Relaxed structures: In3GaSe3S

In In3GaSe3S, one Se atom in 12 (site 1 of 3) was replaced by Sb or I. All runs used one cell of 32 atoms, in which the atoms and the lattice relaxed.

In3GaSe3S (P3m1), relaxed in PBE+D3(BJ) (VASP):
{"group": "P3m1", "cell": {"a": 3.922, "c": 16.548}, "sites": [["Ga", "1c", "2/3", "1/3", 0.671], ["In", "1a", 0, 0, 0.1646], ["In", "1a", 0, 0, 0.3329], ["In", "1c", "2/3", "1/3", 0.8299], ["S", "1a", 0, 0, 0.8999], ["Se", "1a", 0, 0, 0.6035], ["Se", "1c", "2/3", "1/3", 0.0834], ["Se", "1c", "2/3", "1/3", 0.4147]]}

Sb substituting for Se (site 1 of 3) in In3GaSe3S (P3m1), 1 in 12, spin-polarized, relaxed in PBE+D3(BJ) (VASP):
{"group": "P3m1", "cell": {"a": 7.852, "c": 16.657}, "sites": [["Ga", "1a", 0, 0, 0.3263], ["Ga", "3d", 0.5007, 0.0014, 0.3267], ["In", "1a", 0, 0, 0.1685], ["In", "1c", "2/3", "1/3", 0.6691], ["In", "1c", "2/3", "1/3", 0.8368], ["In", "3d", 0.1611, 0.3222, 0.6713], ["In", "3d", 0.1672, 0.3344, 0.8383], ["In", "3d", 0.5003, 0.0006, 0.1688], ["S", "1c", "2/3", "1/3", 0.0994], ["S", "3d", 0.1669, 0.3338, 0.0998], ["Sb", "1a", 0, 0, 0.5639], ["Se", "1a", 0, 0, 0.9188], ["Se", "1c", "2/3", "1/3", 0.3948], ["Se", "3d", 0.0031, 0.5015, 0.5904], ["Se", "3d", 0.1671, 0.3341, 0.3932], ["Se", "3d", 0.5007, 0.0015, 0.9189]]}

I substituting for Se (site 1 of 3) in In3GaSe3S (P3m1), 1 in 12, spin-polarized, relaxed in PBE+D3(BJ) (VASP):
{"group": "P3m1", "cell": {"a": 7.888, "c": 16.599}, "sites": [["Ga", "1a", 0, 0, 0.3259], ["Ga", "3d", 0.5009, 0.0018, 0.327], ["I", "1a", 0, 0, 0.5735], ["In", "1a", 0, 0, 0.1674], ["In", "1c", "2/3", "1/3", 0.6675], ["In", "1c", "2/3", "1/3", 0.8357], ["In", "3d", 0.1668, 0.3336, 0.8418], ["In", "3d", 0.1798, 0.3596, 0.6731], ["In", "3d", 0.5006, 0.0012, 0.1682], ["S", "1c", "2/3", "1/3", 0.0975], ["S", "3d", 0.1669, 0.3338, 0.0988], ["Se", "1a", 0, 0, 0.9212], ["Se", "1c", "2/3", "1/3", 0.3955], ["Se", "3d", 0.1665, 0.3329, 0.3928], ["Se", "3d", 0.5015, 0.0029, 0.5842], ["Se", "3d", 0.5028, 0.0055, 0.9194]]}
